Relaxed structures: Mn2FeCo3Ni6

The amount of Li in Mn2FeCo3Ni6 was varied, by putting it in place of one Ni atom (site 5 of 6) in cells of 24 and 12 atoms. In each cell the atoms and the lattice relaxed.

Li substituting for Ni (site 5 of 6) in Mn2FeCo3Ni6 (Pmm2), 8.33% Li, spin-polarized, relaxed in PBE:
24
Lattice="3.5657 -3.5266 0 3.5657 3.5266 0 -3.5657 0 10.7398" pbc="T T T"
Co 1.783 -1.764 0.014
Fe 3.583 0 0.015
Fe 7.114 0 0.015
Co 1.783 1.764 0.014
Ni 3.566 -1.763 1.772
Ni 1.783 0 1.762
Ni 5.348 0 1.776
Ni 3.566 1.763 1.772
Ni 1.783 -1.767 3.579
Mn 0.002 0 3.595
Mn 3.563 0 3.595
Ni 1.783 1.767 3.579
Ni 3.566 -1.763 5.359
Co -1.783 0 5.407
Co 1.783 0 5.381
Ni 3.566 1.763 5.359
Co 1.783 -1.753 7.143
Mn 0.016 0 7.134
Mn 3.549 0 7.134
Co 1.783 1.753 7.143
Ni 0 -1.763 8.963
Li -1.783 0 8.956
Ni 1.783 0 8.967
Ni 0 1.763 8.963

Li substituting for Ni (site 5 of 6) in Mn2FeCo3Ni6 (Pmm2), 16.7% Li, spin-polarized, relaxed in PBE:
12
Lattice="-3.6013 0 0 0 -3.5184 0 0 0 10.729" pbc="T T T"
Co -1.801 -1.759 0.02
Fe 0 0 0.033
Ni 0 -1.759 1.771
Ni -1.801 0 1.766
Ni -1.801 -1.759 3.576
Mn 0 0 3.587
Ni 0 -1.759 5.349
Co -1.801 0 5.392
Co -1.801 -1.759 7.126
Mn 0 0 7.115
Ni 0 -1.759 8.955
Li -1.801 0 8.954
